Relaxed structures: Cr2TiW2N5

In Cr2TiW2N5, one N atom in 20 (site 1 of 5) was replaced by B or C. All runs used one cell of 40 atoms, in which the atoms and the lattice relaxed.

Cr2TiW2N5 (P3m1), relaxed in PBEsol:
{"group": "P3m1", "cell": {"a": 2.795, "c": 13.491}, "sites": [["Cr", "1a", 0, 0, 0.3013], ["Cr", "1a", 0, 0, 0.9012], ["N", "1b", "1/3", "2/3", 0.2034], ["N", "1b", "1/3", "2/3", 0.3916], ["N", "1b", "1/3", "2/3", 0.6014], ["N", "1b", "1/3", "2/3", 0.8046], ["N", "1b", "1/3", "2/3", 0.9988], ["Ti", "1a", 0, 0, 0.4941], ["W", "1a", 0, 0, 0.1011], ["W", "1a", 0, 0, 0.7025]]}

B substituting for N (site 1 of 5) in Cr2TiW2N5 (P3m1), 1 in 20, spin-polarized, relaxed in PBEsol (doubtful):
{"group": "P3m1", "cell": {"a": 5.604, "c": 13.512}, "sites": [["B", "1a", 0, 0, 0.0076], ["Cr", "1c", "2/3", "1/3", 0.0991], ["Cr", "1c", "2/3", "1/3", 0.6985], ["Cr", "3d", 0.1668, 0.3336, 0.6983], ["Cr", "3d", 0.1731, 0.3462, 0.0988], ["N", "1a", 0, 0, 0.1978], ["N", "1a", 0, 0, 0.3991], ["N", "1a", 0, 0, 0.6081], ["N", "1a", 0, 0, 0.7963], ["N", "3d", 0.0001, 0.5, 0.3988], ["N", "3d", 0.0002, 0.5001, 0.1963], ["N", "3d", 0.0004, 0.5002, 0.6081], ["N", "3d", 0.0042, 0.5021, 0.9993], ["N", "3d", 0.5014, 0.0029, 0.7954], ["Ti", "1c", "2/3", "1/3", 0.506], ["Ti", "3d", 0.1666, 0.3333, 0.506], ["W", "1c", "2/3", "1/3", 0.2982], ["W", "1c", "2/3", "1/3", 0.8983], ["W", "3d", 0.1665, 0.3331, 0.2981], ["W", "3d", 0.1674, 0.3349, 0.8979]]}

C substituting for N (site 1 of 5) in Cr2TiW2N5 (P3m1), 1 in 20, spin-polarized, relaxed in PBEsol:
{"group": "P3m1", "cell": {"a": 5.596, "c": 13.493}, "sites": [["C", "1a", 0, 0, 0.0044], ["Cr", "1c", "2/3", "1/3", 0.099], ["Cr", "1c", "2/3", "1/3", 0.6989], ["Cr", "3d", 0.1666, 0.3331, 0.6987], ["Cr", "3d", 0.1669, 0.3338, 0.0981], ["N", "1a", 0, 0, 0.1965], ["N", "1a", 0, 0, 0.3988], ["N", "1a", 0, 0, 0.6084], ["N", "1a", 0, 0, 0.7966], ["N", "3d", 0.0003, 0.5002, 0.6084], ["N", "3d", 0.0009, 0.5004, 0.1957], ["N", "3d", 0.0027, 0.5014, 0.0001], ["N", "3d", 0.5, 0, 0.3987], ["N", "3d", 0.5007, 0.0014, 0.7962], ["Ti", "1c", "2/3", "1/3", 0.506], ["Ti", "3d", 0.1667, 0.3333, 0.506], ["W", "1c", "2/3", "1/3", 0.2975], ["W", "1c", "2/3", "1/3", 0.8989], ["W", "3d", 0.1666, 0.3331, 0.2977], ["W", "3d", 0.1666, 0.3332, 0.8987]]}
